Relaxed structures from a DFT study of O on Se's site in WSe2 (P63/mmc)

They can include metastable forms and reference structures, such as a clean host or a free molecule. Learned potentials proposed many of the starting structures, and made any amorphous part.

A periodic cell (OSe35W18), relaxed in r2SCAN+rVV10:
54
Lattice="9.9001 0 0 4.95 8.5737 0 0 0 13.1509" pbc="T T T"
Se 1.658 0.949 1.621
Se 8.25 0.949 1.621
Se 4.954 0.952 1.624
Se 3.304 3.81 1.623
Se 6.603 3.81 1.624
Se 9.904 3.815 1.619
Se 4.954 6.668 1.624
Se 8.255 6.667 1.623
Se 11.553 6.668 1.622
W 3.297 1.898 3.283
W 6.598 1.898 3.283
W 9.898 1.899 3.273
W 4.947 4.756 3.284
W 8.248 4.756 3.283
W 11.547 4.756 3.283
W 6.598 7.614 3.283
W 9.898 7.613 3.283
W 13.196 7.614 3.283
Se 1.649 0.955 4.939
Se 4.954 0.952 4.942
Se 8.259 0.954 4.938
Se 3.303 3.808 4.943
Se 6.604 3.808 4.943
Se 9.905 3.805 4.94
Se 4.954 6.669 4.942
Se 8.254 6.666 4.945
Se 11.554 6.667 4.944
Se 9.9 7.618 8.15
Se 3.241 1.895 8.181
Se 6.654 1.899 8.181
Se 8.289 4.709 8.183
Se 11.511 4.712 8.183
Se 4.949 4.758 8.176
Se 6.573 7.675 8.185
Se 13.225 7.666 8.183
O 9.896 1.896 8.828
W 4.955 0.944 9.816
W 3.296 3.808 9.833
W 6.615 3.812 9.835
W 4.959 6.676 9.836
W 8.263 6.674 9.816
W 11.547 6.674 9.815
W 1.558 1.012 9.873
W 8.34 1.004 9.87
W 9.906 3.694 9.873
Se 3.292 1.886 11.482
Se 6.602 1.885 11.482
Se 4.95 4.758 11.495
Se 8.274 4.761 11.482
Se 11.529 4.759 11.481
Se 6.614 7.635 11.482
Se 9.9 7.617 11.475
Se 13.187 7.628 11.481
Se 9.892 1.894 11.661

A periodic cell (OSe75W38), relaxed in r2SCAN+rVV10:
114
Lattice="-11.5501 -8.5737 0 -13.2001 5.7158 0 -6.6001 0 -13.1509" pbc="T T T"
Se -16.498 -7.622 -11.54
Se -24.751 -4.762 -11.529
Se -21.45 -4.763 -11.533
Se -18.15 -4.763 -11.539
Se -14.851 -4.762 -11.535
Se -26.4 -1.905 -11.534
Se -23.1 -1.906 -11.533
Se -19.799 -1.905 -11.534
Se -16.502 -1.905 -11.534
Se -13.202 -1.903 -11.532
Se -9.901 -1.905 -11.535
Se -24.75 0.954 -11.534
Se -21.45 0.952 -11.535
Se -18.149 0.955 -11.533
Se -14.854 0.951 -11.528
Se -11.547 0.951 -11.529
Se -8.253 0.951 -11.538
Se -19.801 3.811 -11.535
Se -16.499 3.811 -11.532
W -18.15 -6.669 -9.879
W -14.852 -6.668 -9.872
W -26.401 -3.809 -9.868
W -23.099 -3.811 -9.867
W -19.799 -3.812 -9.871
W -16.503 -3.812 -9.871
W -13.201 -3.81 -9.87
W -24.751 -0.952 -9.87
W -21.45 -0.953 -9.87
W -18.151 -0.952 -9.87
W -14.853 -0.955 -9.867
W -11.55 -0.954 -9.868
W -8.25 -0.951 -9.871
W -23.099 1.906 -9.871
W -19.801 1.906 -9.87
W -16.501 1.907 -9.867
W -13.2 1.904 -9.868
W -9.897 1.906 -9.868
W -18.151 4.765 -9.871
Se -16.506 -7.618 -8.21
Se -21.447 -4.763 -8.205
Se -18.151 -4.771 -8.209
Se -14.852 -4.764 -8.208
Se -11.55 -4.761 -8.207
Se -26.402 -1.903 -8.206
Se -23.101 -1.904 -8.206
Se -19.8 -1.906 -8.207
Se -16.504 -1.908 -8.205
Se -13.201 -1.907 -8.204
Se -9.897 -1.905 -8.207
Se -21.45 0.952 -8.207
Se -18.152 0.954 -8.205
Se -14.851 0.952 -8.205
Se -11.547 0.952 -8.205
Se -8.242 0.956 -8.207
Se -19.8 3.812 -8.208
Se -16.501 3.814 -8.205
Se -13.201 3.81 -8.205
Se -11.566 -6.67 -4.975
Se -23.082 -3.823 -4.973
Se -13.222 -3.822 -4.971
Se -9.896 -3.799 -4.975
Se -21.445 -0.964 -4.976
Se -18.155 -0.958 -4.978
Se -14.863 -0.966 -4.982
Se -11.545 -0.952 -4.978
Se -19.802 1.927 -4.971
Se -16.508 1.922 -4.98
Se -13.185 1.902 -4.981
Se -9.817 1.897 -4.951
Se -14.857 4.768 -4.978
Se -14.936 -6.676 -4.947
Se -19.752 -3.88 -4.948
Se -16.55 -3.882 -4.95
Se -8.217 -0.877 -4.949
Se -4.987 -0.874 -4.949
O -6.602 1.905 -4.293
W -13.22 -7.623 -3.312
W -21.434 -4.775 -3.295
W -14.869 -4.773 -3.293
W -11.556 -4.76 -3.315
W -8.246 -4.763 -3.316
W -23.102 -1.911 -3.316
W -19.791 -1.92 -3.313
W -16.515 -1.92 -3.316
W -13.207 -1.909 -3.317
W -9.895 -1.889 -3.312
W -6.601 -1.885 -3.295
W -11.532 0.948 -3.315
W -18.153 0.959 -3.317
W -14.852 0.952 -3.324
W -16.508 3.829 -3.314
W -13.195 3.809 -3.318
W -18.151 -4.877 -3.242
W -8.152 1.01 -3.243
W -5.051 1.01 -3.241
Se -11.557 -6.669 -1.655
Se -9.898 -3.806 -1.656
Se -21.449 -0.958 -1.655
Se -18.153 -0.951 -1.654
Se -14.861 -0.954 -1.659
Se -11.555 -0.955 -1.653
Se -16.499 1.912 -1.657
Se -13.196 1.899 -1.659
Se -14.848 4.761 -1.653
Se -14.864 -6.682 -1.632
Se -23.099 -3.813 -1.647
Se -19.783 -3.814 -1.633
Se -16.52 -3.812 -1.634
Se -13.204 -3.81 -1.646
Se -6.599 -3.808 -1.646
Se -8.258 -0.936 -1.634
Se -4.944 -0.934 -1.633
Se -9.889 1.889 -1.634
Se -6.602 1.906 -1.45

A periodic cell (OSe35W18), relaxed in HSE06:
54
Lattice="9.9001 0 0 4.95 8.5737 0 0 0 13.1509" pbc="T T T"
Se 1.657 0.949 1.63
Se 8.248 0.949 1.63
Se 4.953 0.951 1.633
Se 3.303 3.809 1.633
Se 6.602 3.809 1.633
Se 9.903 3.813 1.63
Se 4.953 6.667 1.633
Se 8.253 6.667 1.634
Se 11.553 6.667 1.634
W 3.298 1.899 3.283
W 6.598 1.899 3.283
W 9.898 1.899 3.273
W 4.948 4.757 3.284
W 8.248 4.756 3.283
W 11.548 4.757 3.283
W 6.598 7.615 3.283
W 9.898 7.614 3.283
W 13.198 7.615 3.283
Se 1.649 0.954 4.93
Se 4.953 0.951 4.933
Se 8.257 0.953 4.93
Se 3.302 3.808 4.934
Se 6.604 3.808 4.934
Se 9.904 3.804 4.929
Se 4.953 6.668 4.934
Se 8.252 6.666 4.934
Se 11.553 6.666 4.933
Se 3.242 1.895 8.192
Se 6.655 1.899 8.192
Se 8.289 4.709 8.192
Se 11.512 4.712 8.192
Se 4.949 4.76 8.187
Se 9.901 7.619 8.159
Se 6.574 7.675 8.194
Se 13.226 7.666 8.192
O 9.897 1.897 8.837
W 4.954 0.944 9.816
W 3.295 3.807 9.833
W 6.614 3.811 9.835
W 4.958 6.677 9.836
W 8.262 6.673 9.816
W 11.546 6.674 9.815
W 1.557 1.01 9.873
W 8.34 1.002 9.87
W 9.905 3.694 9.873
Se 3.292 1.887 11.471
Se 6.603 1.886 11.471
Se 4.951 4.759 11.483
Se 8.274 4.762 11.473
Se 11.531 4.76 11.472
Se 6.615 7.636 11.473
Se 9.901 7.619 11.466
Se 13.187 7.629 11.472
Se 9.893 1.895 11.652

A periodic cell (OSe35W18), relaxed in DD-RSH-CAM:
54
Lattice="9.9001 0 0 4.95 8.5737 0 0 0 13.1509" pbc="T T T"
Se 1.657 0.949 1.626
Se 8.249 0.949 1.626
Se 4.953 0.951 1.628
Se 3.303 3.809 1.627
Se 6.603 3.81 1.628
Se 9.903 3.813 1.626
Se 4.953 6.667 1.628
Se 8.253 6.667 1.628
Se 11.553 6.667 1.628
W 3.297 1.899 3.283
W 6.598 1.899 3.283
W 9.898 1.899 3.274
W 4.948 4.756 3.282
W 8.248 4.756 3.283
W 11.548 4.756 3.282
W 6.598 7.615 3.283
W 9.898 7.614 3.283
W 13.198 7.615 3.283
Se 1.649 0.954 4.935
Se 4.954 0.951 4.937
Se 8.258 0.954 4.935
Se 3.302 3.808 4.937
Se 6.604 3.808 4.937
Se 9.904 3.803 4.935
Se 4.953 6.668 4.937
Se 8.253 6.666 4.937
Se 11.554 6.666 4.937
Se 3.239 1.896 8.188
Se 6.657 1.901 8.188
Se 8.289 4.706 8.188
Se 11.512 4.709 8.187
Se 4.949 4.759 8.182
Se 9.901 7.618 8.153
Se 6.572 7.677 8.188
Se 13.228 7.669 8.188
O 9.897 1.898 8.848
W 4.954 0.942 9.816
W 3.296 3.808 9.833
W 6.613 3.812 9.834
W 4.958 6.675 9.835
W 8.264 6.675 9.815
W 11.544 6.675 9.816
W 1.554 1.012 9.874
W 8.343 1.004 9.871
W 9.905 3.691 9.874
Se 3.291 1.886 11.475
Se 6.604 1.886 11.475
Se 4.949 4.758 11.489
Se 8.274 4.761 11.476
Se 11.53 4.759 11.475
Se 6.614 7.636 11.476
Se 9.901 7.618 11.47
Se 13.188 7.628 11.475
Se 9.893 1.895 11.658
